Relaxed structures: Zr2PdNiCu2In2

In Zr2PdNiCu2In2, every Pd atom was replaced by Rh, Ag or Au. Each began in the structure of Zr2PdNiCu2In2, and the atoms and the lattice relaxed within its symmetry.

Zr2PdNiCu2In2 (P-4m2), relaxed in optPBE-vdW (VASP):
{"group": "P-4m2", "cell": {"a": 4.556, "c": 6.555}, "sites": [["Cu", "1b", 0.5, 0.5, 0], ["Cu", "1d", 0, 0, 0.5], ["In", "2g", 0, 0.5, 0.7561], ["Ni", "1a", 0, 0, 0], ["Pd", "1c", 0.5, 0.5, 0.5], ["Zr", "2g", 0, 0.5, 0.2394]]}

Zr2PdNiCu2In2 (P-4m2), relaxed in r2SCAN+rVV10 (our DFT code):
{"group": "P-4m2", "cell": {"a": 4.493, "c": 6.451}, "sites": [["Cu", "1b", 0.5, 0.5, 0], ["Cu", "1d", 0, 0, 0.5], ["In", "2g", 0, 0.5, 0.7557], ["Ni", "1a", 0, 0, 0], ["Pd", "1c", 0.5, 0.5, 0.5], ["Zr", "2g", 0, 0.5, 0.2392]]}

Zr2RhNiCu2In2 (P-4m2), relaxed in PBEsol (our DFT code):
{"group": "P-4m2", "cell": {"a": 4.482, "c": 6.363}, "sites": [["Cu", "1b", 0.5, 0.5, 0], ["Cu", "1d", 0, 0, 0.5], ["In", "2g", 0, 0.5, 0.7571], ["Ni", "1a", 0, 0, 0], ["Rh", "1c", 0.5, 0.5, 0.5], ["Zr", "2g", 0, 0.5, 0.2463]]}

Zr2RhNiCu2In2 (P-4m2), relaxed in optPBE-vdW (VASP):
{"group": "P-4m2", "cell": {"a": 4.562, "c": 6.473}, "sites": [["Cu", "1b", 0.5, 0.5, 0], ["Cu", "1d", 0, 0, 0.5], ["In", "2g", 0, 0.5, 0.7574], ["Ni", "1a", 0, 0, 0], ["Rh", "1c", 0.5, 0.5, 0.5], ["Zr", "2g", 0, 0.5, 0.2471]]}

Zr2RhNiCu2In2 (P-4m2), relaxed in r2SCAN+rVV10 (our DFT code):
{"group": "P-4m2", "cell": {"a": 4.495, "c": 6.383}, "sites": [["Cu", "1b", 0.5, 0.5, 0], ["Cu", "1d", 0, 0, 0.5], ["In", "2g", 0, 0.5, 0.7571], ["Ni", "1a", 0, 0, 0], ["Rh", "1c", 0.5, 0.5, 0.5], ["Zr", "2g", 0, 0.5, 0.2462]]}

Zr2AgNiCu2In2 (P-4m2), relaxed in PBEsol (our DFT code):
{"group": "P-4m2", "cell": {"a": 4.498, "c": 6.51}, "sites": [["Ag", "1c", 0.5, 0.5, 0.5], ["Cu", "1b", 0.5, 0.5, 0], ["Cu", "1d", 0, 0, 0.5], ["In", "2g", 0, 0.5, 0.7576], ["Ni", "1a", 0, 0, 0], ["Zr", "2g", 0, 0.5, 0.232]]}

Zr2AgNiCu2In2 (P-4m2), relaxed in optPBE-vdW (VASP):
{"group": "P-4m2", "cell": {"a": 4.577, "c": 6.64}, "sites": [["Ag", "1c", 0.5, 0.5, 0.5], ["Cu", "1b", 0.5, 0.5, 0], ["Cu", "1d", 0, 0, 0.5], ["In", "2g", 0, 0.5, 0.758], ["Ni", "1a", 0, 0, 0], ["Zr", "2g", 0, 0.5, 0.2311]]}

Zr2AgNiCu2In2 (P-4m2), relaxed in r2SCAN+rVV10 (our DFT code):
{"group": "P-4m2", "cell": {"a": 4.515, "c": 6.525}, "sites": [["Ag", "1c", 0.5, 0.5, 0.5], ["Cu", "1b", 0.5, 0.5, 0], ["Cu", "1d", 0, 0, 0.5], ["In", "2g", 0, 0.5, 0.7574], ["Ni", "1a", 0, 0, 0], ["Zr", "2g", 0, 0.5, 0.2316]]}

Zr2AuNiCu2In2 (P-4m2), relaxed in PBEsol (our DFT code):
{"group": "P-4m2", "cell": {"a": 4.494, "c": 6.547}, "sites": [["Au", "1c", 0.5, 0.5, 0.5], ["Cu", "1b", 0.5, 0.5, 0], ["Cu", "1d", 0, 0, 0.5], ["In", "2g", 0, 0.5, 0.7628], ["Ni", "1a", 0, 0, 0], ["Zr", "2g", 0, 0.5, 0.2357]]}

Zr2AuNiCu2In2 (P-4m2), relaxed in optPBE-vdW (VASP):
{"group": "P-4m2", "cell": {"a": 4.574, "c": 6.67}, "sites": [["Au", "1c", 0.5, 0.5, 0.5], ["Cu", "1b", 0.5, 0.5, 0], ["Cu", "1d", 0, 0, 0.5], ["In", "2g", 0, 0.5, 0.7638], ["Ni", "1a", 0, 0, 0], ["Zr", "2g", 0, 0.5, 0.2359]]}

Zr2AuNiCu2In2 (P-4m2), relaxed in r2SCAN+rVV10 (our DFT code):
{"group": "P-4m2", "cell": {"a": 4.509, "c": 6.564}, "sites": [["Au", "1c", 0.5, 0.5, 0.5], ["Cu", "1b", 0.5, 0.5, 0], ["Cu", "1d", 0, 0, 0.5], ["In", "2g", 0, 0.5, 0.7626], ["Ni", "1a", 0, 0, 0], ["Zr", "2g", 0, 0.5, 0.2356]]}
